Computed properties of PdPtAgS3 (C2/m)

This crystal was built from Pd2AgS3 (P-3m1) by replacing 50% of the Pd by Pt in an ordered pattern.

We optimised the atoms and lattice with plane-wave HSE06 in our DFT code, keeping the symmetry. For comparison we relaxed it with r2SCAN (our DFT code) and r2SCAN+SOC (our DFT code).

Computing times, on virtual CPUs of a shared AMD EPYC server
Method | k-points | One run
HSE06 (our DFT code) | 4×4×5 | 46 s on 4 CPUs
r2SCAN (our DFT code) | 4×4×5 | 56 s on 1 CPU
r2SCAN+SOC (our DFT code) | 4×4×5 | 61 s on 2 CPUs
LMBJ (VASP) | 4×4×5 | not given
TPSSh (VASP) | 2×2×3 | not given
One run is the wall time to compute the 12-atom cell from scratch, at fixed geometry with those k-points, plus any analysis of its bands, orbitals and charges, which differs between methods. Semilocal runs correct the energies, forces and stresses of TPSSh (VASP) for a coarse k-mesh, and a single run's time leaves them out.

The formation energy's elemental references include the S8 molecule.

Property | Method and value
Band gap (eV) | HSE06 gives 1.13, r2SCAN gives 0.49, r2SCAN+SOC gives 0.51
Formation energy (eV/atom) | HSE06 gives −0.412, r2SCAN gives −0.398, r2SCAN+SOC gives −0.393
Volume per atom (Å³) | HSE06 gives 18.96, r2SCAN gives 18.64, r2SCAN+SOC gives 18.64
Harmonic-mean hole mass (m_e) | r2SCAN gives 0.64, r2SCAN+SOC gives 0.66

In HSE06 the gap is indirect. LMBJ in the program VASP disagrees on the harmonic-mean hole mass, giving 1.04 m_e. All-electron LDA in the program FLEUR disagrees on the band gap, giving 0.13 eV. The machine-learned potential MACE-MPA-0 has no result, as it relaxes the crystal to another structure.

At 0 K, HSE06 finds no imaginary vibration at the zone centre. Its HSE06 energy of mixing from Pd2AgS3 and Pt2AgS3 in the P-3m1 structure is −15 meV/atom.

The crystal is monoclinic (C2/m). Its primitive cell in POSCAR format:
PdPtAgS3
1.0
7.0197 0 0
-3.5099 6.0768 0.1057
0 0.0865 5.3358
S Pt Pd Ag
6 2 2 2
Direct
0.1752 0.8355 0.7784
0.8248 0.1645 0.2216
0.1752 0.3504 0.7771
0.8248 0.6496 0.2229
0.6603 0.8355 0.7784
0.3397 0.1645 0.2216
0 0 0
0.5 0 0
0 0.5 0
0.5 0.5 0
0.3307 0.6615 0.3836
0.6693 0.3385 0.6164